Relaxed structures: PbGeGa2F10

In PbGeGa2F10, every Ga atom was replaced by Al or In. Each began in the structure of PbGeGa2F10, and the atoms and the lattice relaxed within its symmetry.

PbGeAl2F10 (C2), held on the lattice of PbGeGa2F10, relaxed in PBEsol (GPAW):
{"group": "C2", "cell": {"a": 8.63, "b": 6.735, "c": 7.637, "beta": 111.26}, "sites": [["Al", "4c", 0.0063, 0.0046, 0.7575], ["F", "2a", 0, 0.0458, 0], ["F", "2b", 0, 0.9459, 0.5], ["F", "4c", 0.0143, 0.2688, 0.2895], ["F", "4c", 0.0277, 0.7263, 0.8167], ["F", "4c", 0.2116, 0.9655, 0.3358], ["F", "4c", 0.2289, 0.0198, 0.8423], ["Ge", "2a", 0, 0.518, 0], ["Pb", "2b", 0, 0.5205, 0.5]]}
